Orthorhombic PbGeSi from first principles

This crystal was built from SnGeSi (Imma; itself made from Ge by substitution) by replacing Sn by Pb.

Method
We optimised the atoms and lattice with plane-wave PBEsol in VASP, keeping the symmetry. For comparison we relaxed it with the machine-learned potential PET-OMat-S.

Computing times, on virtual CPUs of a shared server
Method | k-points | One run
PBEsol (VASP) | 9×9×9 | 3 min on 6 CPUs
PET-OMat-S | n/a | under 1 s on 1 CPU
One run is the wall time to compute the 6-atom cell from scratch, at fixed geometry with those k-points, plus any analysis of its bands, orbitals and charges, which differs between methods.

The density of states is a broadened average over interpolated bands, and can be 20% or more from the value at the Fermi level itself.

Structure
The crystal is orthorhombic (Imma). Its primitive cell in fractional coordinates:
a, b, c = 4.295, 3.905, 10.123 Å; α, β, γ = 101.12°, 77.75°, 90°
Si 0.6431 0.6069 0.2138
Si 0.3569 0.3931 0.7862
Ge 0.285 0.965 0.93
Ge 0.715 0.035 0.07
Pb 0.0612 0.6888 0.3776
Pb 0.9388 0.3112 0.6224

Properties
Method | Formation energy (eV/atom) | Volume per atom (Å³) | Bulk modulus (GPa) | Density of states at E_F (states/eV per atom)
PBEsol | 0.277 | 27.11 | n/a | 0.33
PET-OMat-S | 0.251 | 28.17 | 46 | n/a

It has no band gap in PBEsol.

Stability
At 0 K, PET-OMat-S finds no imaginary vibration in a supercell of 24 atoms. In PBEsol it is unstable against its elements.